CsAuO (Cmcm)

This crystal was derived from CsCuO (Cmcm) by replacing Cu by Au.

Structure relaxed by PBEsol in the program VASP. Also run on that structure: G0W0@PBE (ABINIT) and rSCAN (VASP). Relaxed separately: the machine-learned potential MACE-MPA-0+D3(BJ).

Computing times, on virtual CPUs of a shared server
Method | k-points | One run
PBEsol (VASP) | 5×5×5 | not given
rSCAN (VASP) | 5×5×5 | not given
HSE06 (VASP) | 3×3×3 | not given
G0W0@PBE (ABINIT) | 2×2×2 | 52 min on 8 CPUs
MACE-MPA-0+D3(BJ) | n/a | under 1 s on 1 CPU
One run is the wall time to compute the 6-atom cell from scratch, at fixed geometry with those k-points, plus any analysis of its bands, orbitals and charges, which differs between methods.

The G0W0@PBE gap is rough, as its k-mesh is coarse. In PBEsol, the conduction edge lies off the points of symmetry and was only roughly located, which at times puts the electron mass 10% or more off.

The crystal is orthorhombic (Cmcm). Its primitive cell in JSON:
{"lattice_angstrom": [[2.8987, -5.2851, 0.0], [2.8987, 5.2851, 0.0], [0.0, 0.0, 5.8094]], "species": ["O", "O", "Au", "Au", "Cs", "Cs"], "fractional": [[0.3678, 0.6322, 0.75], [0.6322, 0.3678, 0.25], [0.5, 0.5, 0.0], [0.5, 0.5, 0.5], [0.81, 0.19, 0.75], [0.19, 0.81, 0.25]]}

Property | Method and value
Band gap (eV) | PBEsol gives 1.51, G0W0@PBE gives 2.26, rSCAN gives 1.73
Formation energy (eV/atom) | PBEsol gives −0.845, MACE-MPA-0+D3(BJ) gives −0.838
Volume per atom (Å³) | PBEsol gives 29.67, MACE-MPA-0+D3(BJ) gives 30.79
Harmonic-mean electron mass (m_e) | PBEsol gives 1.030, rSCAN gives 0.927
Mean electronic permittivity | PBEsol gives 4.02
Highest TO phonon at Γ (cm⁻¹) | PBEsol gives 530, MACE-MPA-0+D3(BJ) gives 499

In PBEsol the gap is indirect; the valence edge is mainly O p and Au d. RPBE+D3 in the program GPAW disagrees on the volume per atom, giving 34.49 Å³.

At 0 K, PBEsol finds almost no stiffness against one strain.